Relaxed structures: LiBaBiCl6

In LiBaBiCl6, a fraction x of the Cl atoms was replaced by I. Every composition used one cell of 9 atoms with 6 of these sites, and the atoms and the lattice relaxed.

LiBaBiCl6 (P312), relaxed in r2SCAN (GPAW):
{"group": "P312", "cell": {"a": 6.842, "c": 6.682}, "sites": [["Ba", "1d", "1/3", "2/3", 0.5], ["Bi", "1e", "2/3", "1/3", 0], ["Cl", "6l", 0.3197, 0.0254, 0.7723], ["Li", "1a", 0, 0, 0]]}

LiBaBiI3Cl3 (P1), relaxed in r2SCAN (GPAW):
9
Lattice="7.1196 0.1399 0.1718 -3.4383 6.2436 0.0431 0.1674 0.1458 7.1569" pbc="T T T"
Bi 3.664 2.177 0.149
Cl 4.778 4.327 1.4
I 1.272 1.941 2.015
I 1.535 6.353 1.969
Ba -0.69 4.372 3.818
I 2.94 4.476 5.226
Cl 2.519 0.423 5.793
Cl 6.207 2.099 5.869
Li 0.373 0.163 6.999

LiBaBiI6 (P312), relaxed in r2SCAN (GPAW):
{"group": "P312", "cell": {"a": 7.848, "c": 7.483}, "sites": [["Ba", "1d", "1/3", "2/3", 0.5], ["Bi", "1e", "2/3", "1/3", 0], ["I", "6l", 0.3253, 0.0263, 0.7658], ["Li", "1a", 0, 0, 0]]}
